Co7ZnO8 (Cm)

The starting structure is that of MgZn7O8 (P3m1), with Zn replaced by Co, and Mg replaced by Zn.

Method
VASP relaxed the atoms and the lattice in PBE+U, with PBE PAW potentials (O, Co, Zn), a 520 eV cutoff, Gaussian smearing of 0.05 eV, U = 3.32 eV on Co d and 4×4×4 k-points along the computed cell's own vectors. r2SCAN was run once at that geometry, with no U, from the same starting spins. The spins are collinear and spin–orbit coupling is left out, so no moment has an orbital part. An atom's moment is the part within a sphere round it, so the atoms' moments needn't add up to the cell's. In a test, such moments on V to Ni lay typically 0.2 to 0.4 μB from measured ordered moments. In a test, a search of spin orders like the one below ended with antiparallel spins for three in four known antiferromagnets, and with parallel ones for seven in eight ferromagnets.

Computing times, on virtual CPUs of a shared Intel Xeon server
Method | k-points | Work | Runs | Total CPU time
PBE+U (VASP) | 4×4×4 | 1 cell of 16 atoms, relaxed | 7 | 1.9 h
r2SCAN (VASP) | 4×4×4 | 1 cell of 16 atoms, fixed geometry | 1 | 32 min
A total includes any relaxation, mostly from another method's geometry, and further runs for band edges, spin states, other properties or references, whose cells and meshes can differ.

The relaxed crystal lies within 0.1 Å of the higher symmetry P3m1. In a test of crystals so near a higher symmetry, about one in twenty had stopped over 1 meV per atom short of its minimum. The PBE+U formation energy is against the pure elements, each relaxed by the same method but with no U on Co. It includes the fitted corrections of Wang et al. (2021) that the Materials Project uses: −0.687 eV for each O and −1.638 eV for each Co. In a test on known compounds, such values lay typically 0.05 eV per atom from measured enthalpies, and over 0.18 in one case of ten. It doesn't show whether the crystal is stable against other compounds.

Structure
The crystal is monoclinic, Cm (No. 8), with a = 11.299 Å, b = 6.547 Å, c = 5.274 Å, β = 90.0°. These and the sites are of the conventional cell, and the computed one has 16 atoms.

Element | Site | Position | Spin moment in PBE+U (μB) | Spin moment in r2SCAN (μB)
O | 2a | 0.9996, 0, 0.1190 | 0.04 | 0.06
O | 2a | 0.3334, 0, 0.6210 | 0.00 | 0.01
O | 2a | 0.4995, 0, 0.1209 | 0.00 | 0.01
O | 4b | 0.2498, 0.2498, 0.1209 | 0.00 | 0.00
O | 4b | 0.0835, 0.2511, 0.6206 | 0.04 | 0.05
O | 2a | 0.8331, 0, 0.6217 | 0.05 | 0.07
Co | 4b | 0.2501, 0.2494, 0.4996 | 2.65 | 2.57
Co | 4b | 0.0837, 0.2508, 0.0013 | 2.65 | 2.56
Co | 2a | 0.8334, 0, 0.9994 | −2.63 | −2.53
Co | 2a | 0.4999, 0, 0.5009 | −2.63 | −2.53
Co | 2a | 0.3334, 0, 0.0002 | −2.63 | −2.54
Zn | 2a | 0.0002, 0, 1/2 | 0.01 | 0.01

Results
Net spin moment of the 16-atom cell: PBE+U gives 3.00 μB, r2SCAN gives 3.01 μB
Formation energy: PBE+U gives −1.356 eV/atom
Volume: PBE+U gives 12.19 Å³ per atom

In PBE+U the state given has antiparallel spins that don't cancel, and a gap at the computed k-points. Its spins started with sizes of 4 μB on Co. The crystal was first relaxed from a start with parallel spins, and two other patterns of signs were then tried at that geometry. The lower lay 52 meV per atom of Co below the first state, so it was relaxed in its turn and is the one given. The first had parallel spins, with a net moment of 21.00 μB for this cell. An order that wasn't tried may lie lower. The relaxation kept the symmetry of the atoms and their starting spins. Any distortions of under 0.02 Å were then averaged out. The crystal started in the space group P3m1 and ended in Cm. That change may belong to this one state at 0 K, and need not be seen in a sample.